Orthorhombic Ag9InSnBi from first principles

The starting structure is that of Ag3In (Pm-3m), with 1/3 of the In replaced by Bi and 1/3 of the In replaced by Sn in one ordered arrangement.

Method
Structure relaxed by PBEsol in the program GPAW. Relaxed separately: the machine-learned potential MACE-MPA-0.

Computing times, on virtual CPUs of a shared server
Method | k-points | One run
PBEsol (GPAW) | 7×5×5 | 5.3 min on 8 CPUs
MACE-MPA-0 | n/a | under 1 s on 1 CPU
One run is the wall time to compute the 12-atom cell from scratch, at fixed geometry with those k-points, plus any analysis of its bands, orbitals and charges, which differs between methods.

The density of states is a broadened average over interpolated bands, and can be 20% or more from the value at the Fermi level itself. The k-mesh alone can make changes of about 3% in the density of states, so its trend here is hardly resolved.

Properties
Property | Method and value
Formation energy (eV/atom) | PBEsol gives −0.006, MACE-MPA-0 gives 0.000
Volume per atom (Å³) | PBEsol gives 18.54, MACE-MPA-0 gives 20.05
Bulk modulus (GPa) | MACE-MPA-0 gives 65
Density of states within 0.4 eV of E_F (states/eV per atom) | PBEsol gives 0.29

It has no band gap in PBEsol.

Stability
At 0 K, MACE-MPA-0 finds no imaginary vibration in a supercell of 48 atoms.

Structure
{"space_group": "Amm2 (No. 38)", "abc_angstrom": [4.181, 5.975, 17.81], "angles": [90, 90, 90], "sites": [["Ag", "2a", 0, 0, 0.5049], ["Ag", "4e", 0.5, 0.255, 0.4205], ["Ag", "4e", 0.5, 0.2521, 0.0842], ["Ag", "2a", 0, 0, 0.8323], ["Ag", "4e", 0.5, 0.2564, 0.2457], ["Ag", "2a", 0, 0, 0.1623], ["In", "2a", 0, 0, 0.6675], ["Sn", "2a", 0, 0, 0.9994], ["Bi", "2a", 0, 0, 0.3331]]}